Relaxed structures: Ta2NbN3

In Ta2NbN3, every N atom was replaced by C or P. Each began in the structure of Ta2NbN3, and the atoms and the lattice relaxed within its symmetry.

Ta2NbN3 (Amm2), relaxed in r2SCAN+rVV10+SOC:
{"group": "Amm2", "cell": {"a": 2.876, "b": 2.935, "c": 15.256}, "sites": [["N", "2a", 0, 0, 0.1126], ["N", "2a", 0, 0, 0.4428], ["N", "2a", 0, 0, 0.7779], ["Nb", "2b", 0.5, 0, 0.9996], ["Ta", "2b", 0.5, 0, 0.3335], ["Ta", "2b", 0.5, 0, 0.6669]]}

Ta2NbP3 (Amm2), relaxed in PBEsol:
{"group": "Amm2", "cell": {"a": 3.317, "b": 3.285, "c": 17.081}, "sites": [["Nb", "2b", 0.5, 0, 0.9998], ["P", "2a", 0, 0, 0.1111], ["P", "2a", 0, 0, 0.4444], ["P", "2a", 0, 0, 0.7778], ["Ta", "2b", 0.5, 0, 0.3334], ["Ta", "2b", 0.5, 0, 0.6668]]}

Ta2NbP3 (Amm2), relaxed in r2SCAN+rVV10+SOC:
{"group": "Amm2", "cell": {"a": 3.317, "b": 3.31, "c": 17.208}, "sites": [["Nb", "2b", 0.5, 0, 0.0002], ["P", "2a", 0, 0, 0.2222], ["P", "2a", 0, 0, 0.5559], ["P", "2a", 0, 0, 0.8886], ["Ta", "2b", 0.5, 0, 0.3331], ["Ta", "2b", 0.5, 0, 0.6668]]}

Ta2NbC3 (Amm2), held on the lattice of Ta2NbN3, relaxed in PBEsol:
{"group": "Amm2", "cell": {"a": 2.867, "b": 2.928, "c": 15.215}, "sites": [["C", "2a", 0, 0, 0.1119], ["C", "2a", 0, 0, 0.4438], ["C", "2a", 0, 0, 0.7777], ["Nb", "2b", 0.5, 0, 0], ["Ta", "2b", 0.5, 0, 0.3333], ["Ta", "2b", 0.5, 0, 0.6665]]}
